InGa3As3Sb (P3m1)

This crystal was derived from InGa3P3Sb (P3m1; itself made from GaP by substitution) by replacing P by As.

How was it computed?
The geometry is from PBEsol (VASP, 520 eV cutoff) under symmetry constraints. Single-point runs followed with the hybrid HSE06 (VASP). Values from the machine-learned potential PET-MAD-S 1.6 follow a separate relaxation.

Computing times, on virtual CPUs of a shared AMD EPYC server
Method | k-points | One run
PBEsol (VASP) | 7×7×2 | not given
r2SCAN (GPAW) | 7×7×2 | 61 s on 8 CPUs
HSE06 (VASP) | 4×4×1 | not given
PET-MAD-S 1.6 | n/a | under 1 s on 1 CPU
One run is the wall time to compute the 8-atom cell from scratch, at fixed geometry with those k-points, plus any analysis of its bands, orbitals and charges, which differs between methods.

Spin-orbit coupling is left out of the properties listed below, though the crystal holds Sb.

Where are the atoms?
The crystal is trigonal (P3m1). Its primitive cell in extended XYZ format, in Å:
8
Lattice="4.1524 0 0 -2.0762 3.5961 0 0 0 13.6924" pbc="T T T"
As 0 0 6.128
As 2.076 1.199 2.508
As 2.076 1.199 9.361
Ga 2.076 1.199 0.066
Ga 0 0 10.11
Ga 2.076 1.199 6.883
In 0 0 3.492
Sb 0 0 12.77

What does the calculation predict?
Property | PBEsol | HSE06 | PET-MAD-S 1.6
Band gap (eV) | 0.00 | 0.18 | n/a
Formation energy (eV/atom) | −0.193 | n/a | −0.335
Volume per atom (Å³) | 25.56 | n/a | 25.76
Bulk modulus (GPa) | 59 | n/a | 57

It has no band gap in PBEsol. The hybrid ωB97X in the program VASP has no result, as it failed a test of convergence. The tight-binding model GFN1-xTB has no result, as it failed a test of convergence.

What is known of its stability?
At 0 K, PBEsol finds no imaginary vibration at the zone centre.